Relaxed structures: Y2Pt2Bi

In Y2Pt2Bi, one Y atom in 12 was replaced by La, Lu or Hf. All runs used one cell of 30 atoms, in which the atoms and the lattice relaxed.

Y2Pt2Bi (P4/mbm), relaxed in SOGGA (VASP):
{"group": "P4/mbm", "cell": {"a": 7.848, "c": 3.547}, "sites": [["Bi", "2b", 0, 0, 0.5], ["Pt", "4h", 0.125, 0.375, 0.5], ["Y", "4g", 0.1683, 0.6683, 0]]}

Y2Pt2Bi (P4/mbm), relaxed in HSE06 (our DFT code):
{"group": "P4/mbm", "cell": {"a": 7.944, "c": 3.592}, "sites": [["Bi", "2b", 0, 0, 0.5], ["Pt", "4h", 0.125, 0.375, 0.5], ["Y", "4g", 0.1677, 0.6677, 0]]}

La substituting for Y in Y2Pt2Bi (P4/mbm), 1 in 12, relaxed in r2SCAN (our DFT code):
{"group": "Amm2", "cell": {"a": 10.844, "b": 11.254, "c": 11.303}, "sites": [["Bi", "4e", 0.5, 0.2495, 0.751], ["Bi", "8f", 0.1707, 0.2469, 0.2495], ["La", "2a", 0, 0, 0.6729], ["Pt", "2b", 0.5, 0, 0.1245], ["Pt", "2b", 0.5, 0, 0.8749], ["Pt", "4c", 0.1623, 0, 0.1261], ["Pt", "4c", 0.1751, 0, 0.878], ["Pt", "4e", 0.5, 0.1252, 0.4987], ["Pt", "8f", 0.1722, 0.1257, 0.4977], ["Y", "2a", 0, 0, 0.3339], ["Y", "4c", 0.3341, 0, 0.33], ["Y", "4c", 0.336, 0, 0.6665], ["Y", "4d", 0, 0.1688, 0.9979], ["Y", "8f", 0.3341, 0.1675, 0.0021]]}

La substituting for Y in Y2Pt2Bi (P4/mbm), 1 in 12, relaxed in PBEsol (our DFT code):
{"group": "Amm2", "cell": {"a": 10.732, "b": 11.15, "c": 11.189}, "sites": [["Bi", "4e", 0.5, 0.2496, 0.7509], ["Bi", "8f", 0.1699, 0.2472, 0.2495], ["La", "2a", 0, 0, 0.6729], ["Pt", "2b", 0.5, 0, 0.1247], ["Pt", "2b", 0.5, 0, 0.8748], ["Pt", "4c", 0.162, 0, 0.1261], ["Pt", "4c", 0.1748, 0, 0.8774], ["Pt", "4e", 0.5, 0.1253, 0.4986], ["Pt", "8f", 0.1719, 0.1258, 0.4983], ["Y", "2a", 0, 0, 0.3342], ["Y", "4c", 0.3339, 0, 0.3298], ["Y", "4c", 0.3361, 0, 0.6667], ["Y", "4d", 0, 0.169, 0.9976], ["Y", "8f", 0.334, 0.1676, 0.0021]]}

La substituting for Y in Y2Pt2Bi (P4/mbm), 1 in 12, relaxed in SOGGA (VASP):
{"group": "Amm2", "cell": {"a": 10.693, "b": 11.102, "c": 11.137}, "sites": [["Bi", "4e", 0.5, 0.2496, 0.7509], ["Bi", "8f", 0.1697, 0.2473, 0.2495], ["La", "2a", 0, 0, 0.6728], ["Pt", "2b", 0.5, 0, 0.1246], ["Pt", "2b", 0.5, 0, 0.8748], ["Pt", "4c", 0.1622, 0, 0.126], ["Pt", "4c", 0.1745, 0, 0.8773], ["Pt", "4e", 0.5, 0.1252, 0.4986], ["Pt", "8f", 0.1718, 0.1257, 0.4984], ["Y", "2a", 0, 0, 0.3341], ["Y", "4c", 0.3339, 0, 0.3296], ["Y", "4c", 0.336, 0, 0.6669], ["Y", "4d", 0, 0.1691, 0.9975], ["Y", "8f", 0.334, 0.1677, 0.0021]]}

La substituting for Y in Y2Pt2Bi (P4/mbm), 1 in 12, relaxed in HSE06 (our DFT code):
{"group": "Amm2", "cell": {"a": 10.832, "b": 11.234, "c": 11.288}, "sites": [["Bi", "4e", 0.5, 0.2495, 0.7509], ["Bi", "8f", 0.1707, 0.2473, 0.2496], ["La", "2a", 0, 0, 0.6728], ["Pt", "2b", 0.5, 0, 0.1245], ["Pt", "2b", 0.5, 0, 0.8748], ["Pt", "4c", 0.1628, 0, 0.1262], ["Pt", "4c", 0.1756, 0, 0.8782], ["Pt", "4e", 0.5, 0.1252, 0.4986], ["Pt", "8f", 0.1719, 0.1256, 0.4977], ["Y", "2a", 0, 0, 0.3338], ["Y", "4c", 0.3339, 0, 0.3302], ["Y", "4c", 0.336, 0, 0.6662], ["Y", "4d", 0, 0.1685, 0.998], ["Y", "8f", 0.334, 0.1675, 0.0021]]}

Lu substituting for Y in Y2Pt2Bi (P4/mbm), 1 in 12, relaxed in r2SCAN (our DFT code):
{"group": "Amm2", "cell": {"a": 10.765, "b": 11.265, "c": 11.216}, "sites": [["Bi", "4e", 0.5, 0.2494, 0.2493], ["Bi", "8f", 0.1654, 0.2494, 0.7504], ["Lu", "2a", 0, 0, 0.6647], ["Pt", "2b", 0.5, 0, 0.125], ["Pt", "2b", 0.5, 0, 0.8749], ["Pt", "4c", 0.1606, 0, 0.8727], ["Pt", "4c", 0.1692, 0, 0.1242], ["Pt", "4e", 0.5, 0.1249, 0.5009], ["Pt", "8f", 0.164, 0.1246, 0.5017], ["Y", "2a", 0, 0, 0.3308], ["Y", "4c", 0.332, 0, 0.6688], ["Y", "4c", 0.3333, 0, 0.3332], ["Y", "4d", 0, 0.1675, 0.0022], ["Y", "8f", 0.333, 0.1678, 0.9984]]}

Lu substituting for Y in Y2Pt2Bi (P4/mbm), 1 in 12, relaxed in PBEsol (our DFT code):
{"group": "Amm2", "cell": {"a": 10.656, "b": 11.159, "c": 11.117}, "sites": [["Bi", "4e", 0.5, 0.2494, 0.2493], ["Bi", "8f", 0.1657, 0.2496, 0.7504], ["Lu", "2a", 0, 0, 0.6649], ["Pt", "2b", 0.5, 0, 0.1251], ["Pt", "2b", 0.5, 0, 0.8747], ["Pt", "4c", 0.1607, 0, 0.8729], ["Pt", "4c", 0.1693, 0, 0.1245], ["Pt", "4e", 0.5, 0.1251, 0.501], ["Pt", "8f", 0.1644, 0.1248, 0.5013], ["Y", "2a", 0, 0, 0.3305], ["Y", "4c", 0.332, 0, 0.669], ["Y", "4c", 0.3334, 0, 0.3331], ["Y", "4d", 0, 0.1677, 0.0024], ["Y", "8f", 0.333, 0.1679, 0.9984]]}

Lu substituting for Y in Y2Pt2Bi (P4/mbm), 1 in 12, relaxed in SOGGA (VASP):
{"group": "Amm2", "cell": {"a": 10.621, "b": 11.109, "c": 11.073}, "sites": [["Bi", "4e", 0.5, 0.2495, 0.2493], ["Bi", "8f", 0.1656, 0.2496, 0.7504], ["Lu", "2a", 0, 0, 0.6654], ["Pt", "2b", 0.5, 0, 0.125], ["Pt", "2b", 0.5, 0, 0.8749], ["Pt", "4c", 0.1611, 0, 0.8732], ["Pt", "4c", 0.1692, 0, 0.1244], ["Pt", "4e", 0.5, 0.1249, 0.501], ["Pt", "8f", 0.1646, 0.1248, 0.5011], ["Y", "2a", 0, 0, 0.3303], ["Y", "4c", 0.332, 0, 0.6692], ["Y", "4c", 0.3334, 0, 0.3328], ["Y", "4d", 0, 0.168, 0.0023], ["Y", "8f", 0.333, 0.1682, 0.9985]]}

Lu substituting for Y in Y2Pt2Bi (P4/mbm), 1 in 12, relaxed in HSE06 (our DFT code):
{"group": "Amm2", "cell": {"a": 10.756, "b": 11.247, "c": 11.208}, "sites": [["Bi", "4e", 0.5, 0.2495, 0.2495], ["Bi", "8f", 0.1658, 0.2497, 0.7502], ["Lu", "2a", 0, 0, 0.665], ["Pt", "2b", 0.5, 0, 0.1251], ["Pt", "2b", 0.5, 0, 0.875], ["Pt", "4c", 0.1618, 0, 0.8733], ["Pt", "4c", 0.1683, 0, 0.1245], ["Pt", "4e", 0.5, 0.1249, 0.5009], ["Pt", "8f", 0.1651, 0.1248, 0.5012], ["Y", "2a", 0, 0, 0.3315], ["Y", "4c", 0.3322, 0, 0.6686], ["Y", "4c", 0.3334, 0, 0.3331], ["Y", "4d", 0, 0.1676, 0.0014], ["Y", "8f", 0.3331, 0.1675, 0.9988]]}

Hf substituting for Y in Y2Pt2Bi (P4/mbm), 1 in 12, relaxed in r2SCAN (our DFT code):
{"group": "Amm2", "cell": {"a": 10.691, "b": 11.335, "c": 11.159}, "sites": [["Bi", "4e", 0.5, 0.2484, 0.248], ["Bi", "8f", 0.1645, 0.2498, 0.7526], ["Hf", "2a", 0, 0, 0.6583], ["Pt", "2b", 0.5, 0, 0.1256], ["Pt", "2b", 0.5, 0, 0.8743], ["Pt", "4c", 0.1484, 0, 0.8656], ["Pt", "4c", 0.1759, 0, 0.1215], ["Pt", "4e", 0.5, 0.1253, 0.5021], ["Pt", "8f", 0.1545, 0.1243, 0.505], ["Y", "2a", 0, 0, 0.3262], ["Y", "4c", 0.3302, 0, 0.669], ["Y", "4c", 0.3333, 0, 0.3364], ["Y", "4d", 0, 0.1644, 0.0079], ["Y", "8f", 0.3327, 0.1681, 0.996]]}

Hf substituting for Y in Y2Pt2Bi (P4/mbm), 1 in 12, relaxed in PBEsol (our DFT code):
{"group": "Amm2", "cell": {"a": 10.586, "b": 11.22, "c": 11.068}, "sites": [["Bi", "4e", 0.5, 0.2484, 0.248], ["Bi", "8f", 0.1647, 0.2497, 0.7524], ["Hf", "2a", 0, 0, 0.6593], ["Pt", "2b", 0.5, 0, 0.1256], ["Pt", "2b", 0.5, 0, 0.8742], ["Pt", "4c", 0.1496, 0, 0.8666], ["Pt", "4c", 0.1764, 0, 0.122], ["Pt", "4e", 0.5, 0.1254, 0.5021], ["Pt", "8f", 0.1552, 0.1244, 0.5044], ["Y", "2a", 0, 0, 0.3255], ["Y", "4c", 0.3303, 0, 0.6692], ["Y", "4c", 0.3333, 0, 0.3363], ["Y", "4d", 0, 0.1646, 0.0082], ["Y", "8f", 0.3327, 0.1684, 0.9959]]}

Hf substituting for Y in Y2Pt2Bi (P4/mbm), 1 in 12, relaxed in SOGGA (VASP):
{"group": "Amm2", "cell": {"a": 10.549, "b": 11.169, "c": 11.021}, "sites": [["Bi", "4e", 0.5, 0.2483, 0.2479], ["Bi", "8f", 0.1646, 0.2496, 0.7522], ["Hf", "2a", 0, 0, 0.6599], ["Pt", "2b", 0.5, 0, 0.1255], ["Pt", "2b", 0.5, 0, 0.8743], ["Pt", "4c", 0.1497, 0, 0.8667], ["Pt", "4c", 0.1769, 0, 0.1219], ["Pt", "4e", 0.5, 0.1253, 0.5022], ["Pt", "8f", 0.1546, 0.1243, 0.5045], ["Y", "2a", 0, 0, 0.3248], ["Y", "4c", 0.3302, 0, 0.6694], ["Y", "4c", 0.3331, 0, 0.3363], ["Y", "4d", 0, 0.1646, 0.0082], ["Y", "8f", 0.3326, 0.1689, 0.9957]]}

Hf substituting for Y in Y2Pt2Bi (P4/mbm), 1 in 12, relaxed in HSE06 (our DFT code):
{"group": "Amm2", "cell": {"a": 10.681, "b": 11.308, "c": 11.148}, "sites": [["Bi", "4e", 0.5, 0.2485, 0.2482], ["Bi", "8f", 0.1642, 0.2498, 0.7521], ["Hf", "2a", 0, 0, 0.659], ["Pt", "2b", 0.5, 0, 0.1258], ["Pt", "2b", 0.5, 0, 0.8745], ["Pt", "4c", 0.1499, 0, 0.8662], ["Pt", "4c", 0.1753, 0, 0.1219], ["Pt", "4e", 0.5, 0.1254, 0.5021], ["Pt", "8f", 0.1548, 0.1244, 0.5048], ["Y", "2a", 0, 0, 0.3268], ["Y", "4c", 0.3304, 0, 0.6688], ["Y", "4c", 0.3334, 0, 0.3365], ["Y", "4d", 0, 0.1643, 0.0068], ["Y", "8f", 0.3328, 0.168, 0.9964]]}
